Ru4Bi7Pb (Cm)

Ru4Bi7Pb was built from IrBi2 (C2/m) by replacing Ir by Ru, then relaxing it anew from a structure of space group Pnnm, then replacing 12.5% of the Bi by Pb in an ordered pattern.

The geometry is from r2SCAN (500 eV cutoff) under symmetry constraints. Values from the hybrid HSE06 and PBEsol follow a separate relaxation.

Computing times, on virtual CPUs of a shared AMD EPYC server
Method | k-points | One run
r2SCAN | 5×5×5 | 3.4 min on 1 CPU
PBEsol | 5×5×5 | 2 min on 1 CPU
HSE06 | 5×5×5 | 89 s on 8 CPUs
HISS | 5×5×5 | 92 s on 8 CPUs
PBEsol+DMFT (w2dynamics) | 6×6×6 | not given
One run is the wall time to compute the 12-atom cell from scratch, at fixed geometry with those k-points, plus any analysis of its bands, orbitals and charges, which differs between methods. DMFT's k-points and times are for primitive cells, which can have fewer atoms, and one run covers its bands and all the iterations of its loop.

HSE06 tends to make a metal's bands too wide and its moments too large, so a GGA is often nearer to measurement. The density of states is a broadened average over interpolated bands, and can be 20% or more from the value at the Fermi level itself.

data_Ru4Bi7Pb
_symmetry_space_group_name_H-M 'Cm'
_symmetry_Int_Tables_number 8
_cell_length_a 12.505
_cell_length_b 6.672
_cell_length_c 9.34
_cell_angle_alpha 90
_cell_angle_beta 131.97
_cell_angle_gamma 90
loop_
_atom_site_label
_atom_site_fract_x
_atom_site_fract_y
_atom_site_fract_z
Ru1 0.996 0 0.9967
Ru2 0.5001 0 0.0012
Ru3 0.0027 0.2449 0.503
Pb1 0.2717 0 0.343
Bi1 0.7729 0 0.359
Bi2 0.7259 0 0.6433
Bi3 0.2277 0 0.646
Bi4 0.4176 0.2505 0.1467
Bi5 0.0826 0.2493 0.8557

At 0 K, PBEsol finds no imaginary vibration at the zone centre. In r2SCAN it is unstable against its elements.

Formation energy (eV/atom): r2SCAN gives 0.118, HSE06 gives 0.009, PBEsol gives 0.140
Volume per atom (Å³): r2SCAN gives 24.14, HSE06 gives 23.55, PBEsol gives 23.57
Bulk modulus (GPa): r2SCAN gives 98, PBEsol gives 102
Density of states within 0.4 eV of E_F (states/eV per atom): r2SCAN gives 0.51, HSE06 gives 0.32, PBEsol gives 0.59
Shear modulus (GPa): r2SCAN gives 51, PBEsol gives 48

It has no band gap in r2SCAN, and the states at the Fermi level are mainly Bi p and Ru d. It has none in HSE06 or HISS either. Dynamical mean-field theory (PBEsol+DMFT in w2dynamics; U = 4.7 eV and J = 0.62 eV on Ru d) describes the paramagnet at 600 K. Such results depend on U and J. The paramagnet is a Fermi liquid. It has a mass enhancement of 1.1 and no large unscreened d moment.